Relaxed structures: Mg2CdZn4O7

One point defect at a time was put into Mg2CdZn4O7: Zn vacancy (site 1 of 4); Zn vacancy (site 3 of 4); H interstitial. The perfect cell has 42 atoms. Its lattice was held, and the atoms relaxed.

Mg2CdZn4O7 (R3m), relaxed in r2SCAN:
{"group": "R3m", "cell": {"a": 3.257, "c": 56.563}, "sites": [["Cd", "3a", 0, 0, 0.2845], ["Mg", "3a", 0, 0, 0.5681], ["Mg", "3a", 0, 0, 0.855], ["O", "3a", 0, 0, 0.1072], ["O", "3a", 0, 0, 0.2456], ["O", "3a", 0, 0, 0.3944], ["O", "3a", 0, 0, 0.5332], ["O", "3a", 0, 0, 0.6817], ["O", "3a", 0, 0, 0.8203], ["O", "3a", 0, 0, 0.9693], ["Zn", "3a", 0, 0, 0.0037], ["Zn", "3a", 0, 0, 0.1419], ["Zn", "3a", 0, 0, 0.4292], ["Zn", "3a", 0, 0, 0.7164]]}

Mg2CdZn4O7 (R3m), relaxed in PBEsol:
{"group": "R3m", "cell": {"a": 3.257, "c": 56.474}, "sites": [["Cd", "3a", 0, 0, 0.2845], ["Mg", "3a", 0, 0, 0.5683], ["Mg", "3a", 0, 0, 0.855], ["O", "3a", 0, 0, 0.107], ["O", "3a", 0, 0, 0.2457], ["O", "3a", 0, 0, 0.3943], ["O", "3a", 0, 0, 0.5332], ["O", "3a", 0, 0, 0.6815], ["O", "3a", 0, 0, 0.82], ["O", "3a", 0, 0, 0.9693], ["Zn", "3a", 0, 0, 0.0036], ["Zn", "3a", 0, 0, 0.1418], ["Zn", "3a", 0, 0, 0.4291], ["Zn", "3a", 0, 0, 0.7163]]}

Mg2CdZn4O7 (R3m), relaxed in r2SCAN+D3(BJ):
{"group": "R3m", "cell": {"a": 3.245, "c": 56.387}, "sites": [["Cd", "3a", 0, 0, 0.7156], ["Mg", "3a", 0, 0, 0.145], ["Mg", "3a", 0, 0, 0.432], ["O", "3a", 0, 0, 0.0307], ["O", "3a", 0, 0, 0.1797], ["O", "3a", 0, 0, 0.3183], ["O", "3a", 0, 0, 0.4668], ["O", "3a", 0, 0, 0.6056], ["O", "3a", 0, 0, 0.7545], ["O", "3a", 0, 0, 0.8928], ["Zn", "3a", 0, 0, 0.2836], ["Zn", "3a", 0, 0, 0.5708], ["Zn", "3a", 0, 0, 0.8581], ["Zn", "3a", 0, 0, 0.9963]]}

A neutral Zn vacancy (site 1 of 4) in Mg2CdZn4O7 (R3m), 42-atom cell, spin-polarized, relaxed in r2SCAN:
41
Lattice="4.8856 -2.8207 0 -4.8856 -2.8207 0 1.6285 -0.9402 -18.8542" pbc="T T T"
O 0.001 -3.761 -17.08
O 3.257 -3.761 -17.08
O 1.629 -0.941 -17.084
Cd -1.661 -2.84 -16.08
Cd 1.629 -2.783 -16.08
Cd 4.919 -2.84 -16.081
O -1.623 -2.818 -13.871
O 1.629 -2.827 -13.871
O 4.881 -2.818 -13.871
Mg 1.629 -4.704 -13.27
Mg 0.002 -1.879 -13.27
Mg 3.256 -1.88 -13.27
O 1.628 -4.703 -11.295
O 0.001 -1.88 -11.295
O 3.257 -1.88 -11.295
Mg 0 -3.761 -10.655
Mg 3.257 -3.761 -10.655
Mg 1.629 -0.941 -10.652
O 0 -3.759 -8.686
O 3.256 -3.762 -8.686
O 1.63 -0.941 -8.684
Zn -1.628 -2.821 -8.033
Zn 1.628 -2.821 -8.033
Zn 4.885 -2.82 -8.04
O -1.629 -2.82 -6.065
O 1.628 -2.821 -6.065
O 4.885 -2.82 -6.076
Zn 1.625 -4.703 -5.437
Zn 0 -1.876 -5.437
Zn 3.26 -1.882 -5.437
O 1.611 -4.71 -3.474
O 0 -1.861 -3.474
O 3.273 -1.89 -3.474
Zn 0 -3.768 -2.806
Zn 3.263 -3.757 -2.806
Zn 1.622 -0.936 -2.805
O 2.975 -3.923 -0.922
O 0 -3.436 -0.922
O 1.91 -1.102 -0.922
Zn -1.629 -2.82 -0.135
Zn 1.628 -2.821 -0.135

A neutral Zn vacancy (site 1 of 4) in Mg2CdZn4O7 (R3m), 42-atom cell, spin-polarized, relaxed in PBEsol:
41
Lattice="4.8854 -2.8206 0 -4.8854 -2.8206 0 1.6285 -0.9402 -18.8245" pbc="T T T"
O 0.001 -3.761 -17.058
O 3.257 -3.761 -17.058
O 1.629 -0.941 -17.048
Cd -1.659 -2.839 -16.061
Cd 1.629 -2.785 -16.061
Cd 4.917 -2.839 -16.062
O -1.622 -2.818 -13.863
O 1.629 -2.827 -13.863
O 4.88 -2.818 -13.863
Mg 1.629 -4.704 -13.265
Mg 0.003 -1.879 -13.265
Mg 3.255 -1.879 -13.265
O 1.628 -4.703 -11.282
O 0.001 -1.88 -11.282
O 3.256 -1.88 -11.282
Mg 0 -3.76 -10.641
Mg 3.257 -3.761 -10.641
Mg 1.629 -0.941 -10.637
O 0 -3.759 -8.663
O 3.255 -3.761 -8.663
O 1.63 -0.941 -8.661
Zn -1.628 -2.82 -8.015
Zn 1.628 -2.821 -8.015
Zn 4.885 -2.82 -8.023
O 4.885 -2.82 -6.06
O -1.629 -2.82 -6.049
O 1.628 -2.82 -6.049
Zn 1.624 -4.703 -5.421
Zn 0 -1.876 -5.421
Zn 3.26 -1.882 -5.421
O 1.61 -4.711 -3.463
O -0.001 -1.86 -3.463
O 3.274 -1.89 -3.462
Zn -0.001 -3.77 -2.788
Zn 3.264 -3.756 -2.788
Zn 1.62 -0.935 -2.788
O 2.982 -3.919 -0.914
O 0 -3.443 -0.914
O 1.903 -1.099 -0.914
Zn -1.629 -2.82 -0.149
Zn 1.628 -2.82 -0.149

A neutral Zn vacancy (site 1 of 4) in Mg2CdZn4O7 (R3m), 42-atom cell, spin-polarized, relaxed in r2SCAN+D3(BJ):
41
Lattice="4.8672 -2.8101 0 -4.8672 -2.8101 0 1.6224 -0.9367 -18.7958" pbc="T T T"
O 1.624 -0.937 -17.088
O 0.001 -3.747 -17.018
O 3.245 -3.747 -17.018
Cd -1.67 -2.838 -16.034
Cd 1.623 -2.754 -16.034
Cd 4.917 -2.839 -16.034
O -1.619 -2.809 -13.832
O 1.623 -2.814 -13.832
O 4.865 -2.809 -13.833
Mg 1.623 -4.685 -13.232
Mg 0.001 -1.873 -13.232
Mg 3.245 -1.873 -13.232
O 1.622 -4.684 -11.263
O 0.001 -1.873 -11.263
O 3.245 -1.873 -11.263
Mg 0 -3.746 -10.624
Mg 3.245 -3.747 -10.624
Mg 1.623 -0.937 -10.622
O 0 -3.745 -8.661
O 3.244 -3.747 -8.661
O 1.623 -0.937 -8.66
Zn -1.622 -2.81 -8.008
Zn 1.622 -2.81 -8.008
Zn 4.867 -2.81 -8.015
O 4.867 -2.81 -6.056
O -1.623 -2.81 -6.047
O 1.622 -2.81 -6.047
Zn 1.619 -4.685 -5.417
Zn 0 -1.87 -5.417
Zn 3.247 -1.875 -5.417
O 1.608 -4.691 -3.459
O -0.001 -1.857 -3.459
O 3.258 -1.881 -3.458
Zn -0.001 -3.756 -2.789
Zn 3.253 -3.742 -2.789
Zn 1.613 -0.931 -2.789
O 2.979 -3.899 -0.908
O -0.001 -3.44 -0.908
O 1.887 -1.089 -0.907
Zn -1.623 -2.81 -0.128
Zn 1.622 -2.81 -0.128

A neutral Zn vacancy (site 3 of 4) in Mg2CdZn4O7 (R3m), 42-atom cell, spin-polarized, relaxed in r2SCAN:
41
Lattice="4.8856 -2.8207 0 -4.8856 -2.8207 0 1.6285 -0.9402 -18.8542" pbc="T T T"
O 0.004 -3.759 -17.129
O 3.254 -3.759 -17.129
O 1.628 -0.945 -17.129
Cd -1.629 -2.821 -16.103
Cd 1.629 -2.821 -16.091
Cd 4.886 -2.82 -16.103
O 0 -5.641 -13.907
O -1.629 -2.821 -13.907
O 1.629 -2.821 -13.901
Mg -1.627 -4.701 -13.281
Mg 1.629 -4.702 -13.281
Mg -0.001 -1.88 -13.285
O 1.628 -4.702 -11.315
O -0.001 -1.88 -11.322
O 3.257 -1.88 -11.315
Mg 0 -3.758 -10.653
Mg 3.259 -3.762 -10.653
Mg 1.626 -0.942 -10.653
O 3.268 -3.767 -8.693
O 0 -3.748 -8.694
O 1.617 -0.946 -8.694
Zn -1.616 -2.813 -7.998
Zn 1.616 -2.813 -7.997
Zn 4.885 -2.835 -7.998
O 0 -5.387 -6.102
O -1.849 -2.948 -6.102
O 1.849 -2.948 -6.102
Zn 1.629 -4.701 -5.388
Zn 3.257 -1.88 -5.388
O 1.629 -4.701 -3.424
O 3.257 -1.881 -3.424
O 0 -1.881 -3.265
Zn 3.272 -3.77 -2.832
Zn 0 -3.744 -2.832
Zn 1.614 -0.949 -2.832
O -3.246 -3.755 -0.842
O 0 -3.774 -0.842
O 3.246 -3.755 -0.842
Zn -1.619 -2.815 -0.218
Zn 1.619 -2.815 -0.218
Zn 4.886 -2.832 -0.218

A neutral Zn vacancy (site 3 of 4) in Mg2CdZn4O7 (R3m), 42-atom cell, spin-polarized, relaxed in PBEsol:
41
Lattice="4.8854 -2.8206 0 -4.8854 -2.8206 0 1.6285 -0.9402 -18.8245" pbc="T T T"
O 0.004 -3.758 -17.101
O 3.253 -3.759 -17.101
O 1.628 -0.945 -17.101
Cd -1.629 -2.821 -16.08
Cd 1.629 -2.821 -16.067
Cd 4.885 -2.82 -16.08
O 0 -5.64 -13.898
O -1.629 -2.821 -13.898
O 1.63 -2.821 -13.891
Mg -1.627 -4.7 -13.272
Mg 1.629 -4.702 -13.272
Mg -0.001 -1.88 -13.278
O 1.629 -4.701 -11.301
O 0 -1.88 -11.309
O 3.257 -1.88 -11.301
Mg 0 -3.758 -10.636
Mg 3.259 -3.762 -10.636
Mg 1.626 -0.942 -10.636
O 3.269 -3.768 -8.67
O 0 -3.746 -8.67
O 1.616 -0.947 -8.67
Zn -1.616 -2.813 -7.976
Zn 1.616 -2.813 -7.976
Zn 4.885 -2.835 -7.976
O 0 -5.389 -6.086
O -1.847 -2.947 -6.086
O 1.847 -2.947 -6.086
Zn 1.628 -4.701 -5.383
Zn 3.257 -1.88 -5.383
O 1.628 -4.701 -3.413
O 3.257 -1.88 -3.413
O 0 -1.88 -3.259
Zn 3.277 -3.772 -2.829
Zn 0 -3.738 -2.829
Zn 1.609 -0.952 -2.829
O -3.244 -3.753 -0.834
O 0 -3.776 -0.834
O 3.244 -3.753 -0.835
Zn -1.618 -2.814 -0.218
Zn 1.618 -2.814 -0.218
Zn 4.885 -2.833 -0.218

A neutral Zn vacancy (site 3 of 4) in Mg2CdZn4O7 (R3m), 42-atom cell, spin-polarized, relaxed in r2SCAN+D3(BJ):
41
Lattice="4.8672 -2.8101 0 -4.8672 -2.8101 0 1.6224 -0.9367 -18.7958" pbc="T T T"
O 0.003 -3.745 -17.08
O 3.242 -3.745 -17.08
O 1.622 -0.941 -17.08
Cd -1.623 -2.81 -16.049
Cd 1.623 -2.81 -16.039
Cd 4.867 -2.81 -16.049
O 0 -5.619 -13.861
O -1.623 -2.81 -13.861
O 1.623 -2.81 -13.855
Mg -1.622 -4.683 -13.237
Mg 1.622 -4.684 -13.237
Mg -0.001 -1.873 -13.24
O 1.622 -4.684 -11.278
O -0.001 -1.873 -11.283
O 3.245 -1.873 -11.278
Mg 0 -3.745 -10.617
Mg 3.246 -3.747 -10.617
Mg 1.621 -0.938 -10.617
O 3.252 -3.751 -8.664
O 0 -3.737 -8.664
O 1.614 -0.941 -8.664
Zn -1.608 -2.801 -7.968
Zn 1.607 -2.801 -7.967
Zn 4.867 -2.827 -7.968
O 0 -5.387 -6.074
O -1.824 -2.926 -6.074
O 1.824 -2.926 -6.074
Zn 1.622 -4.684 -5.373
Zn 3.245 -1.873 -5.373
O 1.623 -4.684 -3.414
O 3.245 -1.874 -3.414
O 0 -1.874 -3.279
Zn 3.262 -3.757 -2.83
Zn 0 -3.727 -2.83
Zn 1.606 -0.947 -2.83
O 0 -3.758 -0.846
O -3.235 -3.741 -0.846
O 3.235 -3.741 -0.846
Zn -1.614 -2.805 -0.221
Zn 1.614 -2.805 -0.221
Zn 4.867 -2.82 -0.221
